Relaxed structures: Hf3ZrO8

In Hf3ZrO8, one Hf atom in 6 (site 2 of 2) was replaced by Si or V. All runs used one cell of 24 atoms, in which the atoms and the lattice relaxed.

Si substituting for Hf (site 2 of 2) in Hf3ZrO8 (I-42m), 1 in 6, relaxed in r2SCAN (VASP):
{"group": "Amm2", "cell": {"a": 7.155, "b": 7.004, "c": 10.44}, "sites": [["Hf", "2b", 0.5, 0, 0.4993], ["Hf", "8f", 0.2525, 0.2497, 0.247], ["O", "4c", 0.2026, 0, 0.0903], ["O", "4c", 0.2097, 0, 0.3452], ["O", "4c", 0.2655, 0, 0.5971], ["O", "4c", 0.2947, 0, 0.8388], ["O", "4d", 0, 0.2004, 0.674], ["O", "4d", 0, 0.2059, 0.9273], ["O", "4e", 0.5, 0.2145, 0.1424], ["O", "4e", 0.5, 0.2282, 0.39], ["Si", "2a", 0, 0, 0.0075], ["Zr", "2a", 0, 0, 0.5081], ["Zr", "2b", 0.5, 0, 0.9867]]}

Si substituting for Hf (site 2 of 2) in Hf3ZrO8 (I-42m), 1 in 6, relaxed in PBEsol (VASP):
{"group": "Amm2", "cell": {"a": 7.13, "b": 6.996, "c": 10.372}, "sites": [["Hf", "2b", 0.5, 0, 0.4987], ["Hf", "8f", 0.2527, 0.25, 0.2473], ["O", "4c", 0.2041, 0, 0.0912], ["O", "4c", 0.2111, 0, 0.3469], ["O", "4c", 0.2658, 0, 0.5988], ["O", "4c", 0.293, 0, 0.8408], ["O", "4d", 0, 0.2013, 0.6718], ["O", "4d", 0, 0.2072, 0.925], ["O", "4e", 0.5, 0.2151, 0.1415], ["O", "4e", 0.5, 0.2291, 0.3888], ["Si", "2a", 0, 0, 0.0068], ["Zr", "2a", 0, 0, 0.5081], ["Zr", "2b", 0.5, 0, 0.9873]]}

V substituting for Hf (site 2 of 2) in Hf3ZrO8 (I-42m), 1 in 6, spin-polarized, relaxed in r2SCAN (VASP):
{"group": "Amm2", "cell": {"a": 7.152, "b": 7.07, "c": 10.432}, "sites": [["Hf", "2b", 0.5, 0, 0.5], ["Hf", "8f", 0.2519, 0.2491, 0.7488], ["O", "4c", 0.2198, 0, 0.3455], ["O", "4c", 0.2262, 0, 0.0917], ["O", "4c", 0.2624, 0, 0.598], ["O", "4c", 0.2836, 0, 0.8419], ["O", "4d", 0, 0.2184, 0.6646], ["O", "4d", 0, 0.2233, 0.916], ["O", "4e", 0.5, 0.2245, 0.1475], ["O", "4e", 0.5, 0.2338, 0.3954], ["V", "2a", 0, 0, 0.0055], ["Zr", "2a", 0, 0, 0.5055], ["Zr", "2b", 0.5, 0, 0.9927]]}

V substituting for Hf (site 2 of 2) in Hf3ZrO8 (I-42m), 1 in 6, spin-polarized, relaxed in PBEsol (VASP):
{"group": "Amm2", "cell": {"a": 7.123, "b": 7.055, "c": 10.354}, "sites": [["Hf", "2b", 0.5, 0, 0.4991], ["Hf", "8f", 0.252, 0.2489, 0.7489], ["O", "4c", 0.2211, 0, 0.3477], ["O", "4c", 0.2255, 0, 0.0931], ["O", "4c", 0.263, 0, 0.6], ["O", "4c", 0.2816, 0, 0.8443], ["O", "4d", 0, 0.2184, 0.6627], ["O", "4d", 0, 0.2237, 0.9145], ["O", "4e", 0.5, 0.2246, 0.1455], ["O", "4e", 0.5, 0.2345, 0.3933], ["V", "2a", 0, 0, 0.0045], ["Zr", "2a", 0, 0, 0.5056], ["Zr", "2b", 0.5, 0, 0.993]]}
